Relaxed structures: SnSi3CGe3

In SnSi3CGe3, every Sn atom was replaced by Zr, Ta or Pb. Each began in the structure of SnSi3CGe3, and the atoms and the lattice relaxed within its symmetry.

SnSi3CGe3 (R3m), relaxed in r2SCAN+SOC:
{"group": "R3m", "cell": {"a": 3.831, "c": 37.628}, "sites": [["C", "3a", 0, 0, 0.8063], ["Ge", "3a", 0, 0, 0.0665], ["Ge", "3a", 0, 0, 0.3142], ["Ge", "3a", 0, 0, 0.5618], ["Si", "3a", 0, 0, 0.0031], ["Si", "3a", 0, 0, 0.2505], ["Si", "3a", 0, 0, 0.756], ["Sn", "3a", 0, 0, 0.4915]]}

SnSi3CGe3 (R3m), relaxed in HSE06:
{"group": "R3m", "cell": {"a": 3.829, "c": 37.634}, "sites": [["C", "3a", 0, 0, 0.1935], ["Ge", "3a", 0, 0, 0.4384], ["Ge", "3a", 0, 0, 0.6858], ["Ge", "3a", 0, 0, 0.9334], ["Si", "3a", 0, 0, 0.2438], ["Si", "3a", 0, 0, 0.7495], ["Si", "3a", 0, 0, 0.9969], ["Sn", "3a", 0, 0, 0.5087]]}

SnSi3CGe3 (R3m), relaxed in HSE12s+SOC:
{"group": "R3m", "cell": {"a": 3.824, "c": 37.589}, "sites": [["C", "3a", 0, 0, 0.1935], ["Ge", "3a", 0, 0, 0.4385], ["Ge", "3a", 0, 0, 0.6858], ["Ge", "3a", 0, 0, 0.9333], ["Si", "3a", 0, 0, 0.2437], ["Si", "3a", 0, 0, 0.7496], ["Si", "3a", 0, 0, 0.9969], ["Sn", "3a", 0, 0, 0.5087]]}

ZrSi3CGe3 (R3m), relaxed in r2SCAN:
{"group": "R3m", "cell": {"a": 3.838, "c": 37.413}, "sites": [["C", "3a", 0, 0, 0.1909], ["Ge", "3a", 0, 0, 0.4395], ["Ge", "3a", 0, 0, 0.6858], ["Ge", "3a", 0, 0, 0.9329], ["Si", "3a", 0, 0, 0.2413], ["Si", "3a", 0, 0, 0.75], ["Si", "3a", 0, 0, 0.9969], ["Zr", "3a", 0, 0, 0.5128]]}

ZrSi3CGe3 (R3m), relaxed in PBEsol:
{"group": "R3m", "cell": {"a": 3.82, "c": 37.362}, "sites": [["C", "3a", 0, 0, 0.8097], ["Ge", "3a", 0, 0, 0.0674], ["Ge", "3a", 0, 0, 0.3139], ["Ge", "3a", 0, 0, 0.5597], ["Si", "3a", 0, 0, 0.0033], ["Si", "3a", 0, 0, 0.2498], ["Si", "3a", 0, 0, 0.7595], ["Zr", "3a", 0, 0, 0.4867]]}

ZrSi3CGe3 (R3m), relaxed in r2SCAN+SOC:
{"group": "R3m", "cell": {"a": 3.837, "c": 37.413}, "sites": [["C", "3a", 0, 0, 0.1909], ["Ge", "3a", 0, 0, 0.4395], ["Ge", "3a", 0, 0, 0.6858], ["Ge", "3a", 0, 0, 0.9329], ["Si", "3a", 0, 0, 0.2413], ["Si", "3a", 0, 0, 0.75], ["Si", "3a", 0, 0, 0.9969], ["Zr", "3a", 0, 0, 0.5128]]}

ZrSi3CGe3 (R3m), relaxed in HSE06:
{"group": "R3m", "cell": {"a": 3.839, "c": 37.373}, "sites": [["C", "3a", 0, 0, 0.8094], ["Ge", "3a", 0, 0, 0.0673], ["Ge", "3a", 0, 0, 0.3142], ["Ge", "3a", 0, 0, 0.5604], ["Si", "3a", 0, 0, 0.003], ["Si", "3a", 0, 0, 0.2499], ["Si", "3a", 0, 0, 0.7589], ["Zr", "3a", 0, 0, 0.487]]}

ZrSi3CGe3 (R3m), relaxed in HSE12s+SOC:
{"group": "R3m", "cell": {"a": 3.836, "c": 37.352}, "sites": [["C", "3a", 0, 0, 0.1907], ["Ge", "3a", 0, 0, 0.4395], ["Ge", "3a", 0, 0, 0.6858], ["Ge", "3a", 0, 0, 0.9328], ["Si", "3a", 0, 0, 0.2412], ["Si", "3a", 0, 0, 0.7501], ["Si", "3a", 0, 0, 0.9969], ["Zr", "3a", 0, 0, 0.513]]}

TaSi3CGe3 (R3m), relaxed in PBEsol:
{"group": "R3m", "cell": {"a": 3.77, "c": 36.29}, "sites": [["C", "3a", 0, 0, 0.8174], ["Ge", "3a", 0, 0, 0.0695], ["Ge", "3a", 0, 0, 0.3122], ["Ge", "3a", 0, 0, 0.5542], ["Si", "3a", 0, 0, 0.0029], ["Si", "3a", 0, 0, 0.2462], ["Si", "3a", 0, 0, 0.7648], ["Ta", "3a", 0, 0, 0.4829]]}

TaSi3CGe3 (R3m), relaxed in r2SCAN+SOC:
{"group": "R3m", "cell": {"a": 3.783, "c": 36.498}, "sites": [["C", "3a", 0, 0, 0.1851], ["Ge", "3a", 0, 0, 0.4442], ["Ge", "3a", 0, 0, 0.687], ["Ge", "3a", 0, 0, 0.9311], ["Si", "3a", 0, 0, 0.2374], ["Si", "3a", 0, 0, 0.7529], ["Si", "3a", 0, 0, 0.997], ["Ta", "3a", 0, 0, 0.5154]]}

TaSi3CGe3 (R3m), relaxed in HSE06:
{"group": "R3m", "cell": {"a": 3.762, "c": 37.06}, "sites": [["C", "3a", 0, 0, 0.1879], ["Ge", "3a", 0, 0, 0.4428], ["Ge", "3a", 0, 0, 0.6866], ["Ge", "3a", 0, 0, 0.932], ["Si", "3a", 0, 0, 0.2394], ["Si", "3a", 0, 0, 0.7516], ["Si", "3a", 0, 0, 0.9966], ["Ta", "3a", 0, 0, 0.5131]]}

TaSi3CGe3 (R3m), relaxed in HSE12s+SOC:
{"group": "R3m", "cell": {"a": 3.757, "c": 37.083}, "sites": [["C", "3a", 0, 0, 0.1883], ["Ge", "3a", 0, 0, 0.4425], ["Ge", "3a", 0, 0, 0.6866], ["Ge", "3a", 0, 0, 0.9322], ["Si", "3a", 0, 0, 0.2396], ["Si", "3a", 0, 0, 0.7514], ["Si", "3a", 0, 0, 0.9966], ["Ta", "3a", 0, 0, 0.5128]]}

PbSi3CGe3 (R3m), relaxed in r2SCAN:
{"group": "R3m", "cell": {"a": 3.879, "c": 37.985}, "sites": [["C", "3a", 0, 0, 0.8043], ["Ge", "3a", 0, 0, 0.066], ["Ge", "3a", 0, 0, 0.3149], ["Ge", "3a", 0, 0, 0.5637], ["Pb", "3a", 0, 0, 0.4916], ["Si", "3a", 0, 0, 0.003], ["Si", "3a", 0, 0, 0.2516], ["Si", "3a", 0, 0, 0.7549]]}

PbSi3CGe3 (R3m), relaxed in PBEsol:
{"group": "R3m", "cell": {"a": 3.871, "c": 37.932}, "sites": [["C", "3a", 0, 0, 0.8045], ["Ge", "3a", 0, 0, 0.0661], ["Ge", "3a", 0, 0, 0.3148], ["Ge", "3a", 0, 0, 0.5635], ["Pb", "3a", 0, 0, 0.4914], ["Si", "3a", 0, 0, 0.0031], ["Si", "3a", 0, 0, 0.2515], ["Si", "3a", 0, 0, 0.7551]]}

PbSi3CGe3 (R3m), relaxed in r2SCAN+SOC:
{"group": "R3m", "cell": {"a": 3.877, "c": 37.939}, "sites": [["C", "3a", 0, 0, 0.1956], ["Ge", "3a", 0, 0, 0.4364], ["Ge", "3a", 0, 0, 0.6852], ["Ge", "3a", 0, 0, 0.9339], ["Pb", "3a", 0, 0, 0.5084], ["Si", "3a", 0, 0, 0.245], ["Si", "3a", 0, 0, 0.7486], ["Si", "3a", 0, 0, 0.997]]}

PbSi3CGe3 (R3m), relaxed in HSE06:
{"group": "R3m", "cell": {"a": 3.874, "c": 37.933}, "sites": [["C", "3a", 0, 0, 0.8047], ["Ge", "3a", 0, 0, 0.0662], ["Ge", "3a", 0, 0, 0.3148], ["Ge", "3a", 0, 0, 0.5633], ["Pb", "3a", 0, 0, 0.4914], ["Si", "3a", 0, 0, 0.0031], ["Si", "3a", 0, 0, 0.2514], ["Si", "3a", 0, 0, 0.7552]]}

PbSi3CGe3 (R3m), relaxed in HSE12s+SOC:
{"group": "R3m", "cell": {"a": 3.867, "c": 37.842}, "sites": [["C", "3a", 0, 0, 0.1951], ["Ge", "3a", 0, 0, 0.4369], ["Ge", "3a", 0, 0, 0.6853], ["Ge", "3a", 0, 0, 0.9337], ["Pb", "3a", 0, 0, 0.5086], ["Si", "3a", 0, 0, 0.2446], ["Si", "3a", 0, 0, 0.7488], ["Si", "3a", 0, 0, 0.9969]]}
